Relaxed structures: MnBiVO5

In MnBiVO5, one V atom in 4 was replaced by Mo, Sn or W. All runs used one cell of 32 atoms, in which the atoms and the lattice relaxed.

MnBiVO5 (P-1), spin-polarized, relaxed in HSE06:
{"group": "P-1", "cell": {"a": 5.395, "b": 6.952, "c": 7.038, "alpha": 110.23, "beta": 107.03, "gamma": 97.08}, "sites": [["Bi", "2i", 0.1069, 0.259, 0.0447], ["Mn", "2i", 0.3309, 0.8741, 0.7273], ["O", "2i", 0.0894, 0.2787, 0.3737], ["O", "2i", 0.226, 0.1664, 0.7335], ["O", "2i", 0.2613, 0.9991, 0.0485], ["O", "2i", 0.3944, 0.7462, 0.4321], ["O", "2i", 0.4315, 0.5836, 0.7827], ["V", "2i", 0.3372, 0.3188, 0.6134]]}

MnBiVO5 (started in P-1), spin-polarized, relaxed in PBEsol:
32
Lattice="3.2098 -2.6135 6.0987 -2.8547 4.1439 6.0377 -4.5259 -6.8261 0.0266" pbc="T T T"
O -2.246 -4.567 1.298
O -1.665 -1.764 1.646
O -0.56 0.923 2.238
V -2.362 -3.19 2.363
O -4 -2.91 2.647
O -2.611 -6.563 3.462
V -4.25 -6.284 3.745
O -1.525 -3.57 3.843
Mn -4.971 -2.857 4.418
Mn 0.324 -2.822 4.435
O -0.42 -0.885 4.435
O -4.367 -4.908 4.81
O -3.408 -2.501 5.755
O 1.888 -2.466 5.772
Bi -3.102 2.457 5.821
Bi -2.332 -4.334 5.865
Bi -1.069 -7.753 6.341
Bi -1.838 -0.961 6.298
O -6.058 -2.829 6.391
O -0.763 -2.795 6.408
O 0.195 -0.388 7.353
O -3.75 -4.411 7.728
Mn -4.495 -2.474 7.728
Mn 0.8 -2.44 7.746
O -2.645 -1.725 8.32
V 0.079 0.988 8.418
O -1.559 1.268 8.702
O -0.171 -2.384 9.516
V -1.809 -2.106 9.8
O -3.61 -6.218 9.925
O -2.505 -3.532 10.516
O -1.926 -0.73 10.865

MnBiVO5 (started in P-1), spin-polarized, relaxed in r2SCAN:
32
Lattice="3.2214 -2.6227 6.1101 -2.9059 4.2029 6.0896 -4.5533 -6.8773 0.0208" pbc="T T T"
O -2.285 -4.587 1.305
O -1.656 -1.805 1.656
O -0.538 0.947 2.258
V -2.387 -3.212 2.362
O -4.016 -2.901 2.625
O -2.654 -6.619 3.51
V -4.285 -6.314 3.768
O -1.579 -3.595 3.85
Mn -5.023 -2.848 4.434
Mn 0.317 -2.822 4.434
O -0.461 -0.845 4.451
O -4.395 -4.944 4.83
O -3.431 -2.515 5.796
O 1.909 -2.489 5.796
Bi -2.36 -4.331 5.897
Bi -3.148 2.52 5.876
Bi -1.089 -7.816 6.341
Bi -1.876 -0.964 6.32
O -6.147 -2.808 6.424
O -0.807 -2.782 6.424
O 0.15 -0.358 7.394
O -3.775 -4.453 7.766
Mn -4.555 -2.477 7.788
Mn 0.786 -2.451 7.788
O -2.657 -1.701 8.368
V 0.048 1.017 8.451
O -1.581 1.328 8.715
O -0.22 -2.391 9.6
V -1.851 -2.085 9.858
O -3.698 -6.244 9.96
O -2.58 -3.494 10.561
O -1.96 -0.715 10.92

MnBiVO5 (P-1), spin-polarized, relaxed in r2SCAN+rVV10:
{"group": "P-1", "cell": {"a": 5.299, "b": 6.849, "c": 6.925, "alpha": 109.84, "beta": 108.57, "gamma": 95.79}, "sites": [["Bi", "2i", 0.0891, 0.2579, 0.0272], ["Mn", "2i", 0.3243, 0.8631, 0.7225], ["O", "2i", 0.0905, 0.2851, 0.3692], ["O", "2i", 0.2234, 0.1537, 0.7253], ["O", "2i", 0.2676, 0.0004, 0.0537], ["O", "2i", 0.3698, 0.7418, 0.4208], ["O", "2i", 0.4296, 0.5858, 0.7943], ["V", "2i", 0.3447, 0.3194, 0.6166]]}

Mo substituting for V in MnBiVO5 (P-1), 1 in 4, spin-polarized, relaxed in HSE06:
32
Lattice="3.2881 -2.6662 6.1516 -2.9442 4.2928 6.1285 -4.5906 -6.9756 -0.0027" pbc="T T T"
O -2.419 -4.671 1.394
O -1.658 -1.909 1.614
O -0.625 0.993 2.227
V -2.417 -3.253 2.378
O -3.998 -2.856 2.656
O -2.554 -6.804 3.661
Mo -4.289 -6.41 3.744
O -1.617 -3.632 3.858
O -0.5 -0.925 4.442
Mn 0.332 -2.908 4.457
Mn -5.058 -2.801 4.471
O -4.335 -4.894 4.789
O 1.966 -2.56 5.825
Bi -2.401 -4.333 5.918
O -3.435 -2.518 5.871
Bi -3.19 2.616 5.857
Bi -1.072 -7.96 6.342
O -6.238 -2.8 6.442
Bi -1.852 -1 6.384
O -0.809 -2.804 6.452
O 0.141 -0.304 7.438
O -3.815 -4.532 7.783
Mn 0.805 -2.548 7.792
Mn -4.599 -2.504 7.851
O -2.646 -1.72 8.43
V 0.069 1.048 8.5
O -1.532 1.366 8.779
O -0.23 -2.404 9.616
V -1.83 -2.087 9.902
O -3.704 -6.29 9.978
O -2.536 -3.467 10.647
O -1.9 -0.713 10.94

Mo substituting for V in MnBiVO5 (P-1), 1 in 4, spin-polarized, relaxed in PBEsol:
32
Lattice="3.1971 -2.6165 6.059 -2.8222 4.1894 6.0051 -4.5482 -6.9252 0.0085" pbc="T T T"
O -2.343 -4.647 1.339
O -1.664 -1.804 1.608
O -0.578 0.95 2.167
V -2.394 -3.217 2.336
O -4.024 -2.876 2.611
Mo -4.144 -6.419 3.669
O -2.358 -6.761 3.774
O -1.566 -3.615 3.817
O -0.412 -0.981 4.302
Mn -4.964 -2.866 4.384
Mn 0.294 -2.929 4.391
O -4.285 -4.91 4.701
O -3.416 -2.52 5.723
O 1.864 -2.497 5.695
Bi -3.047 2.499 5.776
Bi -2.335 -4.343 5.892
Bi -1.142 -7.821 6.187
O -6.06 -2.859 6.312
Bi -1.909 -0.995 6.28
O -0.772 -2.791 6.368
O 0.218 -0.339 7.238
O -3.83 -4.441 7.675
Mn 0.801 -2.45 7.658
Mn -4.643 -2.508 7.827
O -2.676 -1.736 8.261
V 0.083 1.006 8.333
O -1.565 1.244 8.621
O -0.156 -2.344 9.42
V -1.795 -2.102 9.727
O -3.603 -6.28 9.817
O -2.438 -3.548 10.447
O -1.914 -0.736 10.804

Mo substituting for V in MnBiVO5 (P-1), 1 in 4, spin-polarized, relaxed in r2SCAN:
32
Lattice="3.2127 -2.6078 6.0658 -2.9047 4.2604 6.0847 -4.6009 -6.9696 -0.0045" pbc="T T T"
O -2.4 -4.657 1.337
O -1.678 -1.85 1.62
O -0.62 1.016 2.203
V -2.439 -3.239 2.341
O -4.056 -2.87 2.609
O -2.525 -6.787 3.669
Mo -4.29 -6.407 3.715
O -1.633 -3.636 3.828
O -0.507 -0.955 4.348
Mn 0.284 -2.914 4.39
Mn -5.057 -2.846 4.418
O -4.363 -4.891 4.769
O 1.888 -2.5 5.728
O -3.463 -2.513 5.793
Bi -2.392 -4.333 5.909
Bi -3.128 2.573 5.871
Bi -1.179 -7.872 6.199
Bi -1.919 -0.971 6.274
O -6.207 -2.82 6.403
O -0.833 -2.778 6.39
O 0.133 -0.288 7.31
O -3.862 -4.472 7.722
Mn 0.755 -2.454 7.708
Mn -4.613 -2.473 7.8
O -2.681 -1.684 8.325
V 0.032 1.062 8.398
O -1.6 1.358 8.67
O -0.222 -2.358 9.528
V -1.853 -2.063 9.805
O -3.74 -6.279 9.879
O -2.563 -3.48 10.512
O -1.956 -0.692 10.867

Mo substituting for V in MnBiVO5 (P-1), 1 in 4, spin-polarized, relaxed in r2SCAN+rVV10:
32
Lattice="3.1578 -2.5622 5.9772 -2.885 4.241 6.0356 -4.5932 -6.9469 -0.0094" pbc="T T T"
O -2.374 -4.621 1.276
O -1.67 -1.819 1.622
O -0.617 1.044 2.185
V -2.447 -3.222 2.296
O -4.077 -2.864 2.534
O -2.515 -6.763 3.665
Mo -4.285 -6.378 3.684
O -1.659 -3.636 3.783
Mn 0.252 -2.901 4.317
O -0.533 -0.957 4.268
Mn -5.049 -2.855 4.361
O -4.37 -4.872 4.744
O 1.845 -2.459 5.632
O -3.469 -2.495 5.719
Bi -2.381 -4.314 5.878
Bi -3.085 2.551 5.861
Bi -1.25 -7.796 6.071
Bi -1.96 -0.942 6.162
O -0.857 -2.742 6.322
O -6.192 -2.81 6.357
O 0.129 -0.251 7.178
Mn 0.718 -2.392 7.622
O -3.868 -4.42 7.655
Mn -4.613 -2.437 7.736
O -2.688 -1.633 8.229
V 0.003 1.077 8.286
O -1.639 1.362 8.534
O -0.231 -2.317 9.457
V -1.872 -2.029 9.707
O 0.82 0.686 9.768
O -2.6 -3.458 10.368
O -2.001 -0.678 10.784

Sn substituting for V in MnBiVO5 (P-1), 1 in 4, spin-polarized, relaxed in HSE06:
32
Lattice="3.2391 -2.7173 6.1637 -2.9683 4.3443 6.1631 -4.5029 -7.0168 0.0272" pbc="T T T"
O -2.365 -4.612 1.408
O -1.624 -1.883 1.661
O -0.691 1.111 2.127
V -2.398 -3.236 2.427
O -3.984 -2.844 2.679
O -2.32 -6.902 3.262
Sn -4.143 -6.431 3.689
O -1.655 -3.617 3.934
Mn -5.013 -2.884 4.517
Mn 0.292 -2.915 4.496
O -0.48 -0.925 4.559
O -4.23 -4.898 4.898
O 1.958 -2.644 5.828
Bi -3.281 2.596 5.915
Bi -2.414 -4.394 6.03
O -3.505 -2.565 6.068
Bi -1.049 -8.063 6.423
Bi -1.749 -0.944 6.351
O -0.817 -2.786 6.492
O -6.111 -2.764 6.64
O 0.062 -0.281 7.484
Mn 0.771 -2.594 7.836
Mn -4.502 -2.491 7.758
O -3.794 -4.586 7.868
O -2.779 -1.829 8.499
V -0.005 1.055 8.579
O -1.604 1.351 8.857
O -0.291 -2.414 9.618
V -1.891 -2.159 9.951
O -3.695 -6.352 10.081
O -2.465 -3.562 10.709
O -1.941 -0.776 11.02

Sn substituting for V in MnBiVO5 (P-1), 1 in 4, spin-polarized, relaxed in PBEsol:
32
Lattice="3.1605 -2.6272 6.0628 -2.8943 4.2431 6.0803 -4.5006 -6.9218 0.0221" pbc="T T T"
O -2.319 -4.557 1.317
O -1.665 -1.765 1.668
O -0.72 1.139 2.081
V -2.402 -3.189 2.38
O -4.032 -2.855 2.646
O -2.266 -6.757 3.271
Sn -4.147 -6.361 3.623
O -1.624 -3.602 3.884
Mn -4.973 -2.893 4.431
Mn 0.256 -2.929 4.436
O -0.477 -1.004 4.446
O -4.289 -4.822 4.865
O 1.854 -2.526 5.722
O -3.509 -2.517 5.924
Bi -3.147 2.525 5.91
Bi -2.389 -4.39 5.957
Bi -1.128 -7.84 6.249
Bi -1.819 -0.914 6.216
O -0.815 -2.776 6.401
O -6.06 -2.787 6.577
O 0.049 -0.308 7.358
Mn -4.45 -2.444 7.649
Mn 0.712 -2.447 7.7
O -3.807 -4.473 7.759
O -2.741 -1.769 8.32
V -0.026 1.045 8.461
O -1.657 1.343 8.752
O -0.222 -2.348 9.474
V -1.859 -2.119 9.799
O -3.671 -6.256 9.962
O -2.44 -3.57 10.534
O -1.965 -0.727 10.872

Sn substituting for V in MnBiVO5 (P-1), 1 in 4, spin-polarized, relaxed in r2SCAN:
32
Lattice="3.1807 -2.652 6.0967 -2.935 4.2917 6.1295 -4.519 -6.9721 0.0234" pbc="T T T"
O -2.342 -4.588 1.342
O -1.648 -1.815 1.673
O -5.215 -5.828 2.128
V -2.416 -3.213 2.39
O -4.036 -2.854 2.634
O -2.307 -6.821 3.274
Sn -4.165 -6.393 3.657
O -1.671 -3.613 3.906
Mn -5.011 -2.899 4.462
Mn 0.255 -2.926 4.45
O -0.497 -0.959 4.484
O -4.28 -4.869 4.894
O 1.893 -2.566 5.757
Bi -3.202 2.561 5.943
Bi -2.411 -4.391 6.007
O -3.525 -2.537 5.993
Bi -1.137 -7.927 6.303
Bi -1.817 -0.92 6.257
O -0.844 -2.77 6.439
O -6.119 -2.779 6.612
O 0.039 -0.286 7.403
Mn -4.496 -2.455 7.707
O -3.824 -4.514 7.817
Mn 0.718 -2.481 7.768
O -2.768 -1.774 8.404
V -0.038 1.06 8.508
O -1.662 1.362 8.779
O -0.265 -2.369 9.569
V -1.895 -2.123 9.879
O 0.789 0.667 9.988
O -2.491 -3.557 10.609
O -1.986 -0.739 10.956

Sn substituting for V in MnBiVO5 (P-1), 1 in 4, spin-polarized, relaxed in r2SCAN+rVV10:
32
Lattice="3.1157 -2.5898 5.9981 -2.9281 4.2738 6.0946 -4.5155 -6.9352 0.0142" pbc="T T T"
O -2.335 -4.551 1.285
O -1.649 -1.78 1.673
O -5.211 -5.744 2.095
V -2.435 -3.188 2.343
O -4.065 -2.832 2.559
O -2.295 -6.758 3.262
Sn -4.163 -6.343 3.61
O -1.713 -3.601 3.861
Mn -5.01 -2.898 4.399
Mn 0.212 -2.906 4.375
O -0.534 -0.952 4.392
O -4.302 -4.843 4.87
O 1.84 -2.508 5.654
O -3.548 -2.503 5.922
Bi -2.416 -4.36 5.974
Bi -3.159 2.548 5.956
Bi -1.875 -0.881 6.14
Bi -1.219 -7.822 6.15
O -0.885 -2.725 6.366
O -6.133 -2.757 6.586
O -0.004 -0.244 7.287
Mn -4.502 -2.403 7.641
Mn 0.666 -2.395 7.68
O -3.848 -4.446 7.752
O -2.778 -1.702 8.304
V -0.093 1.086 8.406
O -1.724 1.395 8.653
O -0.283 -2.31 9.504
V -1.924 -2.066 9.784
O 0.725 0.679 9.884
O -2.541 -3.512 10.475
O -2.044 -0.699 10.868

W substituting for V in MnBiVO5 (P-1), 1 in 4, spin-polarized, relaxed in HSE06:
32
Lattice="3.3222 -2.7067 6.2439 -2.963 4.2913 6.1845 -4.5744 -6.9652 0.0141" pbc="T T T"
O -2.309 -4.604 1.358
O -1.705 -1.863 1.676
O -0.601 0.932 2.314
V -2.38 -3.257 2.426
O -3.981 -2.98 2.743
O -2.616 -6.714 3.531
W -4.323 -6.423 3.829
O -1.564 -3.636 3.91
Mn 0.396 -2.951 4.539
Mn -5.074 -2.786 4.519
O -0.43 -0.917 4.554
O -4.451 -5.043 4.947
O -3.426 -2.583 5.915
O 2.006 -2.531 5.925
Bi -3.321 2.614 5.881
Bi -2.29 -4.318 6
Bi -0.87 -7.955 6.328
O -6.196 -2.776 6.498
O -0.826 -2.817 6.572
Bi -1.941 -1.01 6.61
O 0.076 -0.373 7.606
Mn -4.571 -2.581 7.848
O -3.715 -4.594 7.866
Mn 0.796 -2.543 7.93
O -2.717 -1.709 8.489
V 0.097 1.027 8.621
O -1.482 1.433 8.913
O -0.131 -2.481 9.817
V -1.776 -2.113 9.978
O -3.678 -6.322 10.112
O -2.582 -3.564 10.749
O -1.861 -0.652 11.073

W substituting for V in MnBiVO5 (P-1), 1 in 4, spin-polarized, relaxed in PBEsol:
32
Lattice="3.2249 -2.6372 6.1719 -2.8666 4.1649 6.102 -4.5627 -6.886 0.0356" pbc="T T T"
O -2.301 -4.626 1.338
O -1.69 -1.791 1.662
O -0.596 0.94 2.234
V -2.367 -3.228 2.41
O -4.015 -2.974 2.727
O -2.576 -6.638 3.524
W -4.309 -6.366 3.795
O -1.529 -3.622 3.9
Mn 0.342 -2.942 4.479
Mn -4.997 -2.842 4.468
O -0.449 -0.968 4.474
O -4.471 -4.99 4.938
O -3.432 -2.539 5.838
O 1.885 -2.478 5.837
Bi -3.128 2.491 5.869
Bi -2.287 -4.326 5.991
Bi -1.034 -7.792 6.323
O -6.11 -2.846 6.457
O -0.797 -2.807 6.491
Bi -1.903 -0.959 6.486
O 0.153 -0.399 7.439
O -3.762 -4.463 7.81
Mn -4.509 -2.527 7.758
Mn 0.765 -2.489 7.794
O -2.681 -1.729 8.414
V 0.104 0.994 8.515
O -1.54 1.293 8.824
O -0.171 -2.399 9.589
V -1.811 -2.125 9.899
O -3.617 -6.271 10.038
O -2.517 -3.564 10.645
O -1.921 -0.749 10.986

W substituting for V in MnBiVO5 (P-1), 1 in 4, spin-polarized, relaxed in r2SCAN:
32
Lattice="3.2402 -2.6417 6.1539 -2.9292 4.257 6.1461 -4.5806 -6.9476 0.0124" pbc="T T T"
O -2.301 -4.604 1.307
O -1.718 -1.817 1.675
O -0.59 0.96 2.266
V -2.403 -3.246 2.388
O -4.036 -2.987 2.687
O -2.606 -6.673 3.527
W -4.333 -6.392 3.797
O -1.587 -3.636 3.88
Mn 0.337 -2.932 4.468
Mn -5.066 -2.83 4.469
O -0.451 -0.929 4.483
O -4.494 -5.017 4.932
O -3.453 -2.563 5.839
O 1.925 -2.47 5.822
Bi -3.248 2.57 5.894
Bi -2.296 -4.311 5.994
Bi -0.997 -7.867 6.204
O -6.18 -2.797 6.465
O -0.845 -2.779 6.502
Bi -1.992 -0.962 6.482
O 0.068 -0.346 7.479
O -3.771 -4.51 7.807
Mn -4.571 -2.522 7.793
Mn 0.732 -2.46 7.857
O -2.733 -1.664 8.398
V 0.05 1.05 8.521
O -1.562 1.426 8.814
O -0.128 -2.435 9.751
V -1.804 -2.08 9.893
O -3.718 -6.296 10.015
O -2.62 -3.559 10.594
O -1.922 -0.638 10.996

W substituting for V in MnBiVO5 (P-1), 1 in 4, spin-polarized, relaxed in r2SCAN+rVV10:
32
Lattice="3.1701 -2.5802 6.0431 -2.9156 4.2414 6.0979 -4.579 -6.9239 0.0042" pbc="T T T"
O -2.294 -4.568 1.244
O -1.71 -1.784 1.676
O -0.577 1.003 2.23
V -2.423 -3.224 2.336
O -4.069 -2.966 2.596
O -2.606 -6.634 3.516
W -4.34 -6.353 3.756
O -1.632 -3.636 3.829
Mn 0.285 -2.912 4.378
Mn -5.067 -2.84 4.403
O -0.487 -0.921 4.403
O -4.521 -4.992 4.902
O 1.866 -2.414 5.706
O -3.47 -2.541 5.751
Bi -3.207 2.55 5.89
Bi -2.303 -4.29 5.962
Bi -1.097 -7.782 6.051
Bi -2.049 -0.922 6.342
O -6.179 -2.781 6.416
O -0.88 -2.734 6.42
O 0.045 -0.296 7.336
O -3.803 -4.443 7.724
Mn -4.578 -2.466 7.719
Mn 0.677 -2.38 7.758
O -2.752 -1.599 8.289
V -0.004 1.079 8.395
O -1.626 1.447 8.665
O -0.14 -2.382 9.674
V -1.83 -2.036 9.774
O 0.8 0.666 9.874
O -2.675 -3.516 10.413
O -1.965 -0.61 10.888
